Computed properties of BaSrSnGeN4 (I-4)

This crystal was built from BaSnN2 (I-42d) by making a 1 + 1 superlattice of Ba and Sr (001) planes (on the ordered crystal's own axes), then replacing 50% of the Sn by Ge in an ordered pattern.

Method
Structure relaxed by r2SCAN in the program VASP. Relaxed separately: the hybrid HSE06 (VASP) and PBEsol (VASP).

Computing times, on virtual CPUs of a shared Intel Xeon server
Method | k-points | One run
r2SCAN (VASP) | 5×5×5 | not given
PBEsol (VASP) | 5×5×5 | not given
SCAN (GPAW) | 5×5×5 | 8.5 min on 2 CPUs
LMBJ (VASP) | 5×5×5 | not given
B1WC (VASP) | 3×3×3 | not given
HSE06 (VASP) | 3×3×3 | not given
One run is the wall time to compute the 8-atom cell from scratch, at fixed geometry with those k-points, plus any analysis of its bands, orbitals and charges, which differs between methods. Semilocal runs correct the energies, forces and stresses of B1WC (VASP) and HSE06 (VASP) for a coarse k-mesh, and a single run's time leaves them out.

The HSE06 k-mesh is coarse, which can put its gap about 0.05 eV off.

Structure
data_BaSrSnGeN4
_symmetry_space_group_name_H-M 'I-4'
_symmetry_Int_Tables_number 82
_cell_length_a 5.879
_cell_length_b 5.879
_cell_length_c 7.66
_cell_angle_alpha 90
_cell_angle_beta 90
_cell_angle_gamma 90
loop_
_atom_site_label
_atom_site_fract_x
_atom_site_fract_y
_atom_site_fract_z
N1 0.2602 0.3437 0.1126
Ge1 0 0 0.5
Sn1 0 0.5 0.25
Sr1 0 0 0
Ba1 0.5 0 0.25

Properties
Band gap (eV): r2SCAN gives 2.25, HSE06 gives 2.99, PBEsol gives 1.76
Formation energy (eV/atom): r2SCAN gives −0.573, HSE06 gives −0.429, PBEsol gives −0.532
Volume per atom (Å³): r2SCAN gives 16.55, HSE06 gives 16.43, PBEsol gives 16.24
Mean static permittivity: PBEsol gives 18.5
Bulk modulus (GPa): r2SCAN gives 101, PBEsol gives 98

In r2SCAN the gap is indirect; the valence edge is mainly N p; the conduction edge is mainly N s and N p. In GPAW, PBEsol gives a formation energy of −0.483 eV/atom (while in VASP it gives −0.532 eV/atom).

Stability
At 0 K, PBEsol finds no imaginary vibration at the zone centre, though the machine-learned potential MACE-MPA-0 finds almost no stiffness against one strain. Its r2SCAN energy of mixing from BaSrSn2N4 and BaSrGe2N4 in the I-4 structure is +18 meV/atom.